Relaxed structures: CaIn2SbP

In CaIn2SbP, every Ca atom was replaced by Mg, Sr or Ba. Each began in the structure of CaIn2SbP, and the atoms and the lattice relaxed within its symmetry.

SrIn2SbP (P63mc), held on the lattice of CaIn2SbP, relaxed in PBE (VASP):
{"group": "P6_3mc", "cell": {"a": 4.306, "c": 18.196}, "sites": [["In", "2b", "1/3", "2/3", 0.1797], ["In", "2b", "1/3", "2/3", 0.3318], ["P", "2b", "1/3", "2/3", 0.8913], ["Sb", "2b", "1/3", "2/3", 0.6083], ["Sr", "2a", 0, 0, 0.489]]}
